Hexagonal CaRu2Ni3 from first principles

CaRu2Ni3 was built from CaFe2Ni3 (P6/mmm) by replacing Fe by Ru.

Method
r2SCAN: meta-GGA DFT (VASP), gave the structure
PBEsol: plane-wave DFT (VASP), relaxed for itself
SevenNet-0: machine-learned potential, relaxed for itself

Computing times, on virtual CPUs of a shared Intel Xeon server
Method | k-points | One run
r2SCAN (VASP) | 9×9×10 | not given
PBEsol (VASP) | 9×9×10 | not given
TPSS (VASP) | 9×9×10 | not given
OFR2 (VASP) | 9×9×10 | not given
SevenNet-0 | n/a | under 1 s on 1 CPU
PBEsol+DMFT (w2dynamics) | 8×8×8 | 9.7 min on 8 CPUs
One run is the wall time to compute the 6-atom cell from scratch, at fixed geometry with those k-points, plus any analysis of its bands, orbitals and charges, which differs between methods. DMFT's k-points and times are for primitive cells, which can have fewer atoms, and one run covers its bands and all the iterations of its loop.

A machine-learned potential finds that this structure, once disturbed, distorts and gains at least 33 meV per atom. r2SCAN tends to overstate a metal's moments. The density of states is a broadened average over interpolated bands, and can be 20% or more from the value at the Fermi level itself. The spins were started parallel, and another order may lie lower.

Structure
The crystal is hexagonal (P6/mmm). Its primitive cell in JSON:
{"lattice_angstrom": [[5.0541, 0.0, 0.0], [-2.527, 4.377, 0.0], [0.0, 0.0, 4.0779]], "species": ["Ca", "Ru", "Ru", "Ni", "Ni", "Ni"], "fractional": [[0.0, 0.0, 0.0], [0.3333, 0.6667, 0.0], [0.6667, 0.3333, 0.0], [0.5, 0.0, 0.5], [0.5, 0.5, 0.5], [0.0, 0.5, 0.5]]}

Properties
Formation energy (eV/atom): r2SCAN gives 0.113, PBEsol gives 0.165, SevenNet-0 gives 0.067
Spin moment per atom (μB): r2SCAN gives 0.85, PBEsol gives 0.25
Volume per atom (Å³): r2SCAN gives 15.03, PBEsol gives 14.26, SevenNet-0 gives 14.87
Bulk modulus (GPa): SevenNet-0 gives 131
Density of states within 0.4 eV of E_F (states/eV per atom): r2SCAN gives 0.94, PBEsol gives 1.47

It has no band gap in r2SCAN, and the states at the Fermi level are mainly Ni d and Ru d. Dynamical mean-field theory (PBEsol+DMFT in w2dynamics; U = 8.5 eV and J = 0.93 eV on Ni d; U = 4.7 eV and J = 0.62 eV on Ru d) describes the paramagnet at 600 K. Such results depend on U and J. The paramagnet is a Fermi liquid. It has a mass enhancement of 1.8 and no large unscreened d moment.

Stability
At 0 K, SevenNet-0 finds it unstable, with imaginary vibration in a supercell of 48 atoms (down to 78i cm⁻¹). In r2SCAN it is unstable against its elements.